Relaxed structures: Au2PdSn

In Au2PdSn, one Pd atom in 8 was replaced by Ag or Cd. All runs used one cell of 32 atoms, in which the atoms and the lattice relaxed.

Au2PdSn (I-4m2), relaxed in r2SCAN:
{"group": "I-4m2", "cell": {"a": 4.146, "c": 8.311}, "sites": [["Au", "2a", 0, 0, 0], ["Au", "2c", 0, 0.5, 0.25], ["Pd", "2b", 0, 0, 0.5], ["Sn", "2d", 0, 0.5, 0.75]]}

Au2PdSn (I-4m2), relaxed in HSE06:
{"group": "I-4m2", "cell": {"a": 4.206, "c": 8.055}, "sites": [["Au", "2a", 0, 0, 0], ["Au", "2c", 0, 0.5, 0.25], ["Pd", "2b", 0, 0, 0.5], ["Sn", "2d", 0, 0.5, 0.75]]}

Ag substituting for Pd in Au2PdSn (I-4m2), 1 in 8, relaxed in r2SCAN:
{"group": "P-4m2", "cell": {"a": 8.277, "c": 8.402}, "sites": [["Ag", "1d", 0, 0, 0.5], ["Au", "1a", 0, 0, 0], ["Au", "1b", 0.5, 0.5, 0], ["Au", "2g", 0, 0.5, 0.9894], ["Au", "4i", 0.2485, 0.2485, 0.5], ["Au", "4j", 0, 0.2456, 0.7487], ["Au", "4k", 0.2516, 0.5, 0.2504], ["Pd", "1c", 0.5, 0.5, 0.5], ["Pd", "2g", 0, 0.5, 0.5003], ["Pd", "4h", 0.2514, 0.2514, 0], ["Sn", "4j", 0, 0.2583, 0.2377], ["Sn", "4k", 0.2503, 0.5, 0.7454]]}

Ag substituting for Pd in Au2PdSn (I-4m2), 1 in 8, relaxed in PBEsol:
{"group": "P-4m2", "cell": {"a": 8.185, "c": 8.37}, "sites": [["Ag", "1d", 0, 0, 0.5], ["Au", "1a", 0, 0, 0], ["Au", "1b", 0.5, 0.5, 0], ["Au", "2g", 0, 0.5, 0.9916], ["Au", "4i", 0.2487, 0.2487, 0.5], ["Au", "4j", 0, 0.2463, 0.7492], ["Au", "4k", 0.2517, 0.5, 0.2506], ["Pd", "1c", 0.5, 0.5, 0.5], ["Pd", "2g", 0, 0.5, 0.4997], ["Pd", "4h", 0.2514, 0.2514, 0], ["Sn", "4j", 0, 0.2572, 0.2394], ["Sn", "4k", 0.25, 0.5, 0.7462]]}

Ag substituting for Pd in Au2PdSn (I-4m2), 1 in 8, relaxed in HSE06:
{"group": "P-4m2", "cell": {"a": 8.32, "c": 8.288}, "sites": [["Ag", "1d", 0, 0, 0.5], ["Au", "1a", 0, 0, 0], ["Au", "1b", 0.5, 0.5, 0], ["Au", "2g", 0, 0.5, 0.9909], ["Au", "4i", 0.2485, 0.2485, 0.5], ["Au", "4j", 0, 0.2459, 0.7497], ["Au", "4k", 0.251, 0.5, 0.2508], ["Pd", "1c", 0.5, 0.5, 0.5], ["Pd", "2g", 0, 0.5, 0.5021], ["Pd", "4h", 0.2516, 0.2516, 0], ["Sn", "4j", 0, 0.2584, 0.2388], ["Sn", "4k", 0.2503, 0.5, 0.7462]]}

Cd substituting for Pd in Au2PdSn (I-4m2), 1 in 8, relaxed in r2SCAN:
{"group": "P-4m2", "cell": {"a": 8.238, "c": 8.54}, "sites": [["Au", "1a", 0, 0, 0], ["Au", "1b", 0.5, 0.5, 0], ["Au", "2g", 0, 0.5, 0.973], ["Au", "4i", 0.2486, 0.2486, 0.5], ["Au", "4j", 0, 0.24, 0.7447], ["Au", "4k", 0.2536, 0.5, 0.2496], ["Cd", "1d", 0, 0, 0.5], ["Pd", "1c", 0.5, 0.5, 0.5], ["Pd", "2g", 0, 0.5, 0.4951], ["Pd", "4h", 0.2523, 0.2523, 0], ["Sn", "4j", 0, 0.2657, 0.225], ["Sn", "4k", 0.2508, 0.5, 0.7405]]}

Cd substituting for Pd in Au2PdSn (I-4m2), 1 in 8, relaxed in PBEsol:
{"group": "P-4m2", "cell": {"a": 8.172, "c": 8.449}, "sites": [["Au", "1a", 0, 0, 0], ["Au", "1b", 0.5, 0.5, 0], ["Au", "2g", 0, 0.5, 0.9787], ["Au", "4i", 0.2487, 0.2487, 0.5], ["Au", "4j", 0, 0.2416, 0.7467], ["Au", "4k", 0.2534, 0.5, 0.2507], ["Cd", "1d", 0, 0, 0.5], ["Pd", "1c", 0.5, 0.5, 0.5], ["Pd", "2g", 0, 0.5, 0.4972], ["Pd", "4h", 0.2524, 0.2524, 0], ["Sn", "4j", 0, 0.2642, 0.2288], ["Sn", "4k", 0.2504, 0.5, 0.7427]]}

Cd substituting for Pd in Au2PdSn (I-4m2), 1 in 8, relaxed in HSE06:
{"group": "P-4m2", "cell": {"a": 8.268, "c": 8.452}, "sites": [["Au", "1a", 0, 0, 0], ["Au", "1b", 0.5, 0.5, 0], ["Au", "2g", 0, 0.5, 0.9757], ["Au", "4i", 0.2483, 0.2483, 0.5], ["Au", "4j", 0, 0.2405, 0.7467], ["Au", "4k", 0.252, 0.5, 0.2508], ["Cd", "1d", 0, 0, 0.5], ["Pd", "1c", 0.5, 0.5, 0.5], ["Pd", "2g", 0, 0.5, 0.5015], ["Pd", "4h", 0.2526, 0.2526, 0], ["Sn", "4j", 0, 0.2653, 0.2267], ["Sn", "4k", 0.2515, 0.5, 0.7419]]}
